Relaxed structures: In2CrTeO8

In In2CrTeO8, one O atom in 16 (next to 1 Cr) was replaced by N, F or Br. All runs used one cell of 24 atoms, in which the atoms and the lattice relaxed.

In2CrTeO8 (Cmmm), spin-polarized, relaxed in r2SCAN+rVV10:
{"group": "Cmmm", "cell": {"a": 6.554, "b": 6.829, "c": 6.237}, "sites": [["Cr", "2b", 0, 0.5, 0], ["In", "4k", 0, 0, 0.2446], ["O", "4g", 0.2217, 0, 0], ["O", "4h", 0.2102, 0, 0.5], ["O", "8n", 0, 0.3202, 0.2563], ["Te", "2c", 0, 0.5, 0.5]]}

In2CrTeO8 (Cmmm), spin-polarized, relaxed in r2SCANh:
{"group": "Cmmm", "cell": {"a": 6.545, "b": 6.838, "c": 6.219}, "sites": [["Cr", "2b", 0, 0.5, 0], ["In", "4k", 0, 0, 0.245], ["O", "4g", 0.222, 0, 0], ["O", "4h", 0.2108, 0, 0.5], ["O", "8n", 0, 0.3207, 0.2573], ["Te", "2c", 0, 0.5, 0.5]]}

In2CrTeO8 (Cmmm), spin-polarized, relaxed in HSE06:
{"group": "Cmmm", "cell": {"a": 6.546, "b": 6.87, "c": 6.215}, "sites": [["Cr", "2b", 0, 0.5, 0], ["In", "4k", 0, 0, 0.2448], ["O", "4g", 0.2225, 0, 0], ["O", "4h", 0.2107, 0, 0.5], ["O", "8n", 0, 0.3216, 0.2573], ["Te", "2c", 0, 0.5, 0.5]]}

N substituting for O (next to 1 Cr) in In2CrTeO8 (Cmmm), 1 in 16, spin-polarized, relaxed in r2SCAN:
{"group": "Imm2", "cell": {"a": 6.862, "b": 12.486, "c": 6.599}, "sites": [["Cr", "2a", 0, 0, 0.4849], ["Cr", "2b", 0, 0.5, 0.5002], ["In", "4d", 0, 0.123, 0.9878], ["In", "4d", 0, 0.3776, 0.0028], ["N", "2a", 0, 0, 0.2388], ["O", "2a", 0, 0, 0.7837], ["O", "2b", 0, 0.5, 0.2227], ["O", "2b", 0, 0.5, 0.7787], ["O", "4d", 0, 0.2469, 0.2093], ["O", "4d", 0, 0.2529, 0.7881], ["O", "8e", 0.1792, 0.3717, 0.4982], ["O", "8e", 0.1801, 0.1291, 0.5058], ["Te", "4d", 0, 0.25, 0.4994]]}

N substituting for O (next to 1 Cr) in In2CrTeO8 (Cmmm), 1 in 16, spin-polarized, relaxed in PBEsol:
{"group": "Imm2", "cell": {"a": 6.868, "b": 12.48, "c": 6.6}, "sites": [["Cr", "2a", 0, 0, 0.5174], ["Cr", "2b", 0, 0.5, 0.4994], ["In", "4d", 0, 0.122, 0.0113], ["In", "4d", 0, 0.3782, 0.9971], ["N", "2a", 0, 0, 0.7626], ["O", "2a", 0, 0, 0.2186], ["O", "2b", 0, 0.5, 0.2219], ["O", "2b", 0, 0.5, 0.7764], ["O", "4d", 0, 0.2471, 0.7925], ["O", "4d", 0, 0.2527, 0.2096], ["O", "8e", 0.1786, 0.3735, 0.5014], ["O", "8e", 0.1794, 0.1272, 0.4941], ["Te", "4d", 0, 0.2499, 0.5004]]}

N substituting for O (next to 1 Cr) in In2CrTeO8 (Cmmm), 1 in 16, spin-polarized, relaxed in r2SCAN+rVV10:
{"group": "Imm2", "cell": {"a": 6.83, "b": 12.468, "c": 6.582}, "sites": [["Cr", "2a", 0, 0, 0.5151], ["Cr", "2b", 0, 0.5, 0.4995], ["In", "4d", 0, 0.1228, 0.0121], ["In", "4d", 0, 0.3777, 0.997], ["N", "2a", 0, 0, 0.7621], ["O", "2a", 0, 0, 0.2177], ["O", "2b", 0, 0.5, 0.2212], ["O", "2b", 0, 0.5, 0.777], ["O", "4d", 0, 0.2469, 0.7906], ["O", "4d", 0, 0.2529, 0.2117], ["O", "8e", 0.1797, 0.3718, 0.5015], ["O", "8e", 0.1806, 0.129, 0.4943], ["Te", "4d", 0, 0.2499, 0.5006]]}

N substituting for O (next to 1 Cr) in In2CrTeO8 (Cmmm), 1 in 16, spin-polarized, relaxed in r2SCANh:
{"group": "Imm2", "cell": {"a": 6.837, "b": 12.441, "c": 6.587}, "sites": [["Cr", "2a", 0, 0, 0.4896], ["Cr", "2b", 0, 0.5, 0.4999], ["In", "4d", 0, 0.1238, 0.9866], ["In", "4d", 0, 0.3776, 0.0028], ["N", "2a", 0, 0, 0.2391], ["O", "2a", 0, 0, 0.7856], ["O", "2b", 0, 0.5, 0.223], ["O", "2b", 0, 0.5, 0.778], ["O", "4d", 0, 0.2468, 0.2099], ["O", "4d", 0, 0.2534, 0.7869], ["O", "8e", 0.1792, 0.3714, 0.4979], ["O", "8e", 0.1804, 0.13, 0.5057], ["Te", "4d", 0, 0.25, 0.499]]}

N substituting for O (next to 1 Cr) in In2CrTeO8 (Cmmm), 1 in 16, spin-polarized, relaxed in HSE06:
{"group": "Imm2", "cell": {"a": 6.865, "b": 12.439, "c": 6.598}, "sites": [["Cr", "2a", 0, 0, 0.5086], ["Cr", "2b", 0, 0.5, 0.5003], ["In", "4d", 0, 0.1243, 0.0142], ["In", "4d", 0, 0.3777, 0.9972], ["N", "2a", 0, 0, 0.7589], ["O", "2a", 0, 0, 0.2121], ["O", "2b", 0, 0.5, 0.2231], ["O", "2b", 0, 0.5, 0.7769], ["O", "4d", 0, 0.2466, 0.7904], ["O", "4d", 0, 0.2537, 0.2135], ["O", "8e", 0.1783, 0.3715, 0.5025], ["O", "8e", 0.1797, 0.1303, 0.4942], ["Te", "4d", 0, 0.2501, 0.5013]]}

F substituting for O (next to 1 Cr) in In2CrTeO8 (Cmmm), 1 in 16, spin-polarized, relaxed in r2SCAN:
{"group": "Imm2", "cell": {"a": 6.835, "b": 12.515, "c": 6.64}, "sites": [["Cr", "2a", 0, 0, 0.5182], ["Cr", "2b", 0, 0.5, 0.4992], ["F", "2a", 0, 0, 0.2151], ["In", "4d", 0, 0.127, 0.9897], ["In", "4d", 0, 0.3782, 0.0012], ["O", "2a", 0, 0, 0.7998], ["O", "2b", 0, 0.5, 0.2219], ["O", "2b", 0, 0.5, 0.7765], ["O", "4d", 0, 0.248, 0.2095], ["O", "4d", 0, 0.2539, 0.7856], ["O", "8e", 0.1799, 0.3717, 0.4974], ["O", "8e", 0.1805, 0.1294, 0.5028], ["Te", "4d", 0, 0.2499, 0.4982]]}

F substituting for O (next to 1 Cr) in In2CrTeO8 (Cmmm), 1 in 16, spin-polarized, relaxed in PBEsol:
{"group": "Imm2", "cell": {"a": 6.84, "b": 12.507, "c": 6.649}, "sites": [["Cr", "2a", 0, 0, 0.4801], ["Cr", "2b", 0, 0.5, 0.5006], ["F", "2a", 0, 0, 0.7842], ["In", "4d", 0, 0.127, 0.0103], ["In", "4d", 0, 0.3795, 0.9988], ["O", "2a", 0, 0, 0.2035], ["O", "2b", 0, 0.5, 0.2224], ["O", "2b", 0, 0.5, 0.7787], ["O", "4d", 0, 0.2482, 0.7925], ["O", "4d", 0, 0.2541, 0.2125], ["O", "8e", 0.1788, 0.1264, 0.4969], ["O", "8e", 0.1802, 0.373, 0.5028], ["Te", "4d", 0, 0.25, 0.5019]]}

F substituting for O (next to 1 Cr) in In2CrTeO8 (Cmmm), 1 in 16, spin-polarized, relaxed in r2SCAN+rVV10:
{"group": "Imm2", "cell": {"a": 6.805, "b": 12.497, "c": 6.623}, "sites": [["Cr", "2a", 0, 0, 0.5178], ["Cr", "2b", 0, 0.5, 0.4993], ["F", "2a", 0, 0, 0.2151], ["In", "4d", 0, 0.1269, 0.9898], ["In", "4d", 0, 0.3783, 0.0012], ["O", "2a", 0, 0, 0.7994], ["O", "2b", 0, 0.5, 0.2221], ["O", "2b", 0, 0.5, 0.7766], ["O", "4d", 0, 0.2481, 0.2095], ["O", "4d", 0, 0.2539, 0.7857], ["O", "8e", 0.1803, 0.3718, 0.4976], ["O", "8e", 0.1808, 0.1292, 0.5026], ["Te", "4d", 0, 0.2499, 0.4982]]}

F substituting for O (next to 1 Cr) in In2CrTeO8 (Cmmm), 1 in 16, spin-polarized, relaxed in r2SCANh:
{"group": "Imm2", "cell": {"a": 6.814, "b": 12.466, "c": 6.616}, "sites": [["Cr", "2a", 0, 0, 0.5181], ["Cr", "2b", 0, 0.5, 0.4991], ["F", "2a", 0, 0, 0.2154], ["In", "4d", 0, 0.1272, 0.9897], ["In", "4d", 0, 0.3781, 0.0012], ["O", "2a", 0, 0, 0.8002], ["O", "2b", 0, 0.5, 0.222], ["O", "2b", 0, 0.5, 0.776], ["O", "4d", 0, 0.248, 0.2101], ["O", "4d", 0, 0.2539, 0.785], ["O", "8e", 0.1798, 0.3713, 0.4975], ["O", "8e", 0.1805, 0.13, 0.5028], ["Te", "4d", 0, 0.2499, 0.4982]]}

F substituting for O (next to 1 Cr) in In2CrTeO8 (Cmmm), 1 in 16, spin-polarized, relaxed in HSE06:
{"group": "Imm2", "cell": {"a": 6.841, "b": 12.467, "c": 6.623}, "sites": [["Cr", "2a", 0, 0, 0.4815], ["Cr", "2b", 0, 0.5, 0.501], ["F", "2a", 0, 0, 0.7841], ["In", "4d", 0, 0.1274, 0.011], ["In", "4d", 0, 0.3782, 0.9987], ["O", "2a", 0, 0, 0.1991], ["O", "2b", 0, 0.5, 0.2251], ["O", "2b", 0, 0.5, 0.7775], ["O", "4d", 0, 0.2479, 0.7901], ["O", "4d", 0, 0.2542, 0.215], ["O", "8e", 0.1788, 0.3714, 0.5028], ["O", "8e", 0.1798, 0.1302, 0.4967], ["Te", "4d", 0, 0.25, 0.5019]]}

Br substituting for O (next to 1 Cr) in In2CrTeO8 (Cmmm), 1 in 16, spin-polarized, relaxed in r2SCAN:
24
Lattice="-6.8278 -0.1104 0 -0.1109 -6.8871 0 3.4693 3.4988 6.3162" pbc="T T T"
In -3.438 -3.483 1.521
O -3.511 -5.691 1.637
O -0.066 -4.674 1.635
O -0.232 -2.205 1.651
O -3.157 -1.266 1.69
In -0.239 0.056 1.73
O -4.987 -3.375 2.984
Te -0.108 -3.426 3.139
O 1.425 -0.063 3.12
O -2.044 -3.562 3.192
Te -3.467 -0.037 3.173
O -1.517 0.124 3.328
In -3.708 -3.443 4.582
O 0.312 2.233 4.621
O -0.042 -2.192 4.675
O -3.424 -1.286 4.677
O -3.591 1.183 4.661
In 0.032 0.015 4.791
Cr 0.234 -3.369 6.314
O 2.026 -3.193 6.314
O -1.555 -0.042 6.314
O 1.471 -0.02 6.314
Cr 3.378 0.033 6.314
Br -1.864 2.802 6.314

Br substituting for O (next to 1 Cr) in In2CrTeO8 (Cmmm), 1 in 16, spin-polarized, relaxed in PBEsol:
24
Lattice="-6.823 -0.1055 0 -0.1054 -6.9121 0 3.4642 3.5088 6.2969" pbc="T T T"
In -3.44 -3.494 1.5
O -3.522 -5.72 1.591
O -0.05 -4.686 1.609
O -0.226 -2.216 1.624
O -3.147 -1.255 1.647
In -0.227 0.069 1.714
O -4.968 -3.366 2.983
Te -0.107 -3.438 3.13
O 1.406 -0.069 3.12
O -2.058 -3.578 3.173
Te -3.465 -0.035 3.163
O -1.504 0.143 3.31
In -3.691 -3.44 4.578
O 0.317 2.254 4.645
O -0.057 -2.211 4.702
O -3.408 -1.282 4.684
O -3.585 1.187 4.669
In 0.024 0.014 4.793
Cr 0.223 -3.378 6.295
O 1.998 -3.216 6.295
O -1.535 -0.051 6.295
O 1.483 -0.031 6.295
Cr 3.379 0.04 6.295
Br -1.866 2.774 6.295

Br substituting for O (next to 1 Cr) in In2CrTeO8 (Cmmm), 1 in 16, spin-polarized, relaxed in r2SCAN+rVV10:
24
Lattice="-6.8053 -0.1296 0 -0.1305 -6.8503 0 3.4679 3.49 6.3046" pbc="T T T"
In -3.433 -3.472 1.52
O -3.532 -5.664 1.637
O -0.064 -4.654 1.631
O -0.254 -2.193 1.641
O -3.129 -1.271 1.687
In -0.243 0.05 1.724
O -4.981 -3.351 2.974
Te -0.118 -3.407 3.133
O 1.421 -0.073 3.111
O -2.047 -3.563 3.189
Te -3.455 -0.047 3.167
O -1.513 0.138 3.326
In -3.711 -3.44 4.577
O 0.339 2.219 4.613
O -0.064 -2.174 4.663
O -3.402 -1.294 4.669
O -3.591 1.167 4.659
In 0.035 0.018 4.78
Cr 0.22 -3.349 6.302
O 2.011 -3.136 6.302
O -1.558 -0.049 6.302
O 1.468 -0.025 6.302
Cr 3.366 0.036 6.302
Br -1.843 2.76 6.302

Br substituting for O (next to 1 Cr) in In2CrTeO8 (Cmmm), 1 in 16, spin-polarized, relaxed in r2SCANh:
24
Lattice="-6.812 -0.1235 0 -0.1243 -6.8567 0 3.4681 3.4901 6.2987" pbc="T T T"
In -3.415 -3.473 1.535
O -3.516 -5.665 1.649
O -0.077 -4.652 1.634
O -0.25 -2.199 1.647
O -3.145 -1.27 1.702
In -0.242 0.053 1.72
O -4.981 -3.367 2.969
Te -0.111 -3.409 3.13
O 1.432 -0.062 3.098
O -2.036 -3.552 3.196
Te -3.455 -0.042 3.165
O -1.513 0.123 3.325
In -3.711 -3.438 4.574
O -0.048 -2.175 4.646
O -3.593 1.167 4.648
O 0.323 2.22 4.592
O -3.421 -1.286 4.661
In 0.053 0.017 4.759
Cr 0.231 -3.357 6.297
O 2.032 -3.157 6.297
O -1.596 -0.038 6.297
O 1.448 -0.018 6.297
Cr 3.363 0.034 6.297
Br -1.847 2.763 6.297
